Relaxed structures: Au3Sn4

In Au3Sn4, every Au atom was replaced by Cu or Ag. Each began in the structure of Au3Sn4, and the atoms and the lattice relaxed within its symmetry.

Au3Sn4 (C2/m), relaxed in HSE06 (our DFT code):
{"group": "C2/m", "cell": {"a": 7.937, "b": 4.541, "c": 9.745, "beta": 106.93}, "sites": [["Au", "2a", 0, 0, 0], ["Au", "4i", 0.096, 0, 0.3011], ["Sn", "4i", 0.1218, 0.5, 0.8659], ["Sn", "4i", 0.2034, 0, 0.6062]]}

Au3Sn4 (C2/m), relaxed in WC (SIESTA):
{"group": "C2/m", "cell": {"a": 7.869, "b": 4.537, "c": 9.702, "beta": 105.6}, "sites": [["Au", "2a", 0, 0, 0], ["Au", "4i", 0.0989, 0, 0.2979], ["Sn", "4i", 0.1222, 0.5, 0.8659], ["Sn", "4i", 0.2022, 0, 0.6062]]}

Cu3Sn4 (C2/m), relaxed in r2SCAN (our DFT code):
{"group": "C2/m", "cell": {"a": 7.398, "b": 4.312, "c": 9.127, "beta": 105.64}, "sites": [["Cu", "2a", 0, 0, 0], ["Cu", "4i", 0.0951, 0, 0.2839], ["Sn", "4i", 0.1201, 0.5, 0.864], ["Sn", "4i", 0.2022, 0, 0.6047]]}

Cu3Sn4 (C2/m), relaxed in HSE06 (our DFT code):
{"group": "C2/m", "cell": {"a": 7.437, "b": 4.327, "c": 9.255, "beta": 106.82}, "sites": [["Cu", "2a", 0, 0, 0], ["Cu", "4i", 0.0942, 0, 0.2846], ["Sn", "4i", 0.1205, 0.5, 0.8642], ["Sn", "4i", 0.2023, 0, 0.6038]]}

Ag3Sn4 (R-3m), relaxed in WC (SIESTA):
{"group": "R-3m", "cell": {"a": 4.507, "c": 28.385}, "sites": [["Ag", "3a", 0, 0, 0], ["Ag", "6c", 0, 0, 0.0966], ["Sn", "6c", 0, 0, 0.1997], ["Sn", "6c", 0, 0, 0.3784]]}

Cu3Sn4 (C2/m), held on the lattice of Au3Sn4, relaxed in PBEsol (our DFT code):
{"group": "C2/m", "cell": {"a": 7.848, "b": 4.519, "c": 9.647, "beta": 105.58}, "sites": [["Cu", "2a", 0, 0, 0], ["Cu", "4i", 0.0932, 0, 0.2812], ["Sn", "4i", 0.1216, 0.5, 0.8668], ["Sn", "4i", 0.2026, 0, 0.6069]]}

Cu3Sn4 (C2/m), held on the lattice of Au3Sn4, relaxed in r2SCAN (our DFT code):
{"group": "C2/m", "cell": {"a": 7.889, "b": 4.541, "c": 9.738, "beta": 105.56}, "sites": [["Cu", "2a", 0, 0, 0], ["Cu", "4i", 0.0933, 0, 0.2817], ["Sn", "4i", 0.1215, 0.5, 0.8671], ["Sn", "4i", 0.2015, 0, 0.6036]]}

Cu3Sn4 (C2/m), held on the lattice of Au3Sn4, relaxed in HSE06 (our DFT code):
{"group": "C2/m", "cell": {"a": 7.94, "b": 4.541, "c": 9.742, "beta": 106.94}, "sites": [["Cu", "2a", 0, 0, 0], ["Cu", "4i", 0.0923, 0, 0.2847], ["Sn", "4i", 0.1233, 0.5, 0.8653], ["Sn", "4i", 0.2019, 0, 0.6025]]}
